Computed properties of ZnCuSn2O6 (Cm)

This crystal was modelled from ZnSnO3 (C2/m; itself made from Ga2O3 by substitution) by replacing 50% of the Zn by Cd in an ordered pattern, then replacing Cd by Cu.

VASP relaxed the cell in PBE, with PBE PAW potentials (O, Cu, Zn, Sn_d), a 520 eV cutoff, Gaussian smearing of 0.02 eV. A copy was also relaxed with the machine-learned potential MACE-MPA-0+D3(BJ).

Computing times, on virtual CPUs of a shared server
Method | k-points | One run
PBE (VASP) | 7×3×7 | 5.2 min on 2 CPUs
MACE-MPA-0+D3(BJ) | n/a | under 1 s on 1 CPU
One run is the wall time to compute the 10-atom cell from scratch, at fixed geometry with those k-points, plus any analysis of its bands, orbitals and charges, which differs between methods.

PBE often misses the gap of magnetic compounds like this one. The spins were started parallel, and another order may lie lower.

data_ZnCuSn2O6
_symmetry_space_group_name_H-M 'Cm'
_symmetry_Int_Tables_number 8
_cell_length_a 11.491
_cell_length_b 3.266
_cell_length_c 7.951
_cell_angle_alpha 90
_cell_angle_beta 112.93
_cell_angle_gamma 90
loop_
_atom_site_label
_atom_site_fract_x
_atom_site_fract_y
_atom_site_fract_z
O1 0.5381 0 0.7409
O2 0.4616 0 0.2433
O3 0.8214 0 0.4372
O4 0.1831 0 0.5669
O5 0.204 0 0.1009
O6 0.7943 0 0.9
Cu1 0.3623 0 0.6015
Zn1 0.6348 0 0.4076
Sn1 0.8374 0 0.1849
Sn2 0.1631 0 0.8168

Zn has 4 O at 1.91 to 2.06 Å; Cu has 4 O at 1.89 to 2.03 Å; Sn has 6 O at 2.08 to 2.16 Å.

Method | Formation energy (eV/atom) | Spin moment per atom (μB) | Volume per atom (Å³) | Bulk modulus (GPa)
PBE | −1.289 | 0.10 | 13.74 | n/a
MACE-MPA-0+D3(BJ) | −1.491 | n/a | 12.33 | 74

It has no band gap in PBE.

At 0 K, MACE-MPA-0+D3(BJ) finds no imaginary vibration in a supercell of 80 atoms.